Relaxed structures: YNbO4

Biaxial strain was applied to YNbO4 in the (100) plane. Positive strain is tensile. Indices refer to the conventional cell of the ordered crystal (P21/c). The atoms and the rest of the lattice relaxed, so that the only stress is the imposed one.

YNbO4 (P21/c), -0.5% biaxial strain in the (100) plane, relaxed in PBEsol (VASP):
{"group": "P2_1/c", "cell": {"a": 5.831, "b": 4.93, "c": 5.735, "beta": 110.4}, "sites": [["Nb", "2a", 0, 0, 0], ["O", "4e", 0.1223, 0.2114, 0.3184], ["O", "4e", 0.3238, 0.6593, 0.6177], ["Y", "2d", 0.5, 0, 0.5]]}

YNbO4 (P21/c), -1% biaxial strain in the (100) plane, relaxed in PBEsol (VASP):
{"group": "P2_1/c", "cell": {"a": 5.852, "b": 4.906, "c": 5.706, "beta": 110.29}, "sites": [["Nb", "2a", 0, 0, 0], ["O", "4e", 0.1226, 0.2097, 0.3204], ["O", "4e", 0.323, 0.6589, 0.6166], ["Y", "2d", 0.5, 0, 0.5]]}

YNbO4 (P21/c), -1.5% biaxial strain in the (100) plane, relaxed in PBEsol (VASP):
{"group": "P2_1/c", "cell": {"a": 5.874, "b": 4.881, "c": 5.677, "beta": 110.2}, "sites": [["Nb", "2a", 0, 0, 0], ["O", "4e", 0.1228, 0.2076, 0.3227], ["O", "4e", 0.3224, 0.6583, 0.6154], ["Y", "2d", 0.5, 0, 0.5]]}

YNbO4 (P21/c), -1.5% biaxial strain in the (100) plane, other dimensions held, relaxed in PBEsol (VASP):
{"group": "P2_1/c", "cell": {"a": 5.799, "b": 4.881, "c": 5.677, "beta": 110.23}, "sites": [["Nb", "2a", 0, 0, 0], ["O", "4e", 0.1208, 0.2054, 0.3234], ["O", "4e", 0.3265, 0.6548, 0.6148], ["Y", "2d", 0.5, 0, 0.5]]}
